Trigonal Zr6O3N from first principles

This crystal was built from Zr3O2 (R-3c) by replacing 25% of the O by N in an ordered pattern, then rearranging the N and O atoms into a pattern of space group R32.

Structure relaxed by r2SCAN in the program VASP. Relaxed separately: PBEsol (VASP) and the machine-learned potential SevenNet-l3i5.

Computing times, on virtual CPUs of a shared Intel Xeon server
Method | k-points | One run
r2SCAN (VASP) | 7×7×7 | not given
r2SCAN (GPAW) | 7×7×7 | 4.5 h on 8 CPUs
PBEsol (VASP) | 7×7×7 | not given
SevenNet-l3i5 | n/a | under 1 s on 1 CPU
One run is the wall time to compute the 20-atom cell from scratch, at fixed geometry with those k-points, plus any analysis of its bands, orbitals and charges, which differs between methods.

The density of states is a broadened average over interpolated bands, and can be 20% or more from the value at the Fermi level itself. The k-mesh alone can make changes of about 3% in the density of states, so its trend here is hardly resolved.

data_Zr6O3N
_symmetry_space_group_name_H-M 'R32'
_symmetry_Int_Tables_number 155
_cell_length_a 5.631
_cell_length_b 5.631
_cell_length_c 31.5
_cell_angle_alpha 90
_cell_angle_beta 90
_cell_angle_gamma 120
loop_
_atom_site_label
_atom_site_fract_x
_atom_site_fract_y
_atom_site_fract_z
N1 0 0 0.2938
O1 0 0 0.2058
O2 0 0 0.4564
O3 0 0 0.0433
Zr1 0.3395 0.3327 0.0827
Zr2 0 0.3342 0
Zr3 0 0.3308 0.5

Method | Formation energy (eV/atom) | Volume per atom (Å³) | Bulk modulus (GPa) | Density of states within 0.4 eV of E_F (states/eV per atom)
r2SCAN | −2.163 | 14.41 | n/a | 0.38
PBEsol | −2.103 | 14.06 | n/a | 0.41
SevenNet-l3i5 | −1.902 | 14.49 | 207 | n/a

It has no band gap in r2SCAN, and the states at the Fermi level are mainly Zr d.

At 0 K, SevenNet-l3i5 finds no imaginary vibration in a supercell of 80 atoms. In r2SCAN another ordering, of space group R32, lies 6 meV/atom lower.